Orthorhombic HfZr3Si4 from first principles

This crystal was built from HfTi3Si4 (Pmm2; itself made from TiSi by substitution) by replacing Ti by Zr.

How was it computed?
Structure relaxed by PBEsol in a DFT program. Relaxed separately: the machine-learned potential PET-OMAD-S and r2SCAN.

Computing times, on virtual CPUs of a shared Intel Xeon (Granite Rapids) server
Method | k-points | One run
PBEsol | 11×5×10 | 2 min on 1 CPU
r2SCAN | 11×5×10 | 3 min on 1 CPU
PET-OMAD-S | n/a | under 1 s on 1 CPU
One run is the wall time to compute the 8-atom cell from scratch, at fixed geometry with those k-points, plus any analysis of its bands, orbitals and charges, which differs between methods.

A machine-learned potential finds that this structure, once disturbed, distorts and gains at least 374 meV per atom. The density of states is a broadened average over interpolated bands, and can be 20% or more from the value at the Fermi level itself.

Where are the atoms?
Orthorhombic, Pmmm (No. 47), with a = 3.882 Å, b = 4.651 Å, c = 7.689 Å
Si 2q (0, 0, 0.249), 2t (1/2, 1/2, 0.249)
Zr 1g (0, 1/2, 1/2), 1d (1/2, 0, 1/2), 1b (1/2, 0, 0)
Hf 1e (0, 1/2, 0)

What does the calculation predict?
Property | PBEsol | PET-OMAD-S | r2SCAN
Formation energy (eV/atom) | −0.616 | −0.607 | −0.535
Volume per atom (Å³) | 17.35 | 17.37 | 18.10
Density of states at E_F (states/eV per atom) | 0.45 | n/a | 0.42

It has no band gap in PBEsol.

What is known of its stability?
At 0 K, PBEsol finds it unstable against strain.